Relaxed structures: BaSrGa2F10

In BaSrGa2F10, every F atom was replaced by H, Cl or Br. Each began in the structure of BaSrGa2F10, and the atoms and the lattice relaxed within its symmetry.

BaSrGa2F10 (Imm2), unstable to distortion according to a learned potential, relaxed in PBEsol (GPAW):
{"group": "Imm2", "cell": {"a": 4.987, "b": 15.002, "c": 5.963}, "sites": [["Ba", "2b", 0, 0.5, 0.0372], ["F", "2a", 0, 0, 0.6617], ["F", "2b", 0, 0.5, 0.626], ["F", "4d", 0, 0.1223, 0.2942], ["F", "4d", 0, 0.3737, 0.3144], ["F", "8e", 0.2484, 0.2543, 0.0534], ["Ga", "4d", 0, 0.2488, 0.3057], ["Sr", "2a", 0, 0, 0.0434]]}

BaSrGa2H10 (Imm2), relaxed in PBEsol (GPAW):
{"group": "Imm2", "cell": {"a": 4.678, "b": 10.007, "c": 7.362}, "sites": [["Ba", "2b", 0, 0.5, 0.0197], ["Ga", "4d", 0, 0.2557, 0.5815], ["H", "2a", 0, 0, 0.3471], ["H", "2b", 0, 0.5, 0.3783], ["H", "4d", 0, 0.115, 0.6999], ["H", "4d", 0, 0.3898, 0.7066], ["H", "8e", 0.207, 0.244, 0.964], ["Sr", "2a", 0, 0, 0.0125]]}

BaSrGa2Cl10 (Imm2), unstable to distortion according to a learned potential, relaxed in PBEsol (GPAW):
{"group": "Imm2", "cell": {"a": 6.536, "b": 17.983, "c": 6.072}, "sites": [["Ba", "2b", 0, 0.5, 0.2297], ["Cl", "2a", 0, 0, 0.7052], ["Cl", "2b", 0, 0.5, 0.7454], ["Cl", "4d", 0, 0.1412, 0.0474], ["Cl", "4d", 0, 0.3536, 0.4543], ["Cl", "8e", 0.2483, 0.3076, 0.9983], ["Ga", "4d", 0, 0.2492, 0.2469], ["Sr", "2a", 0, 0, 0.2396]]}
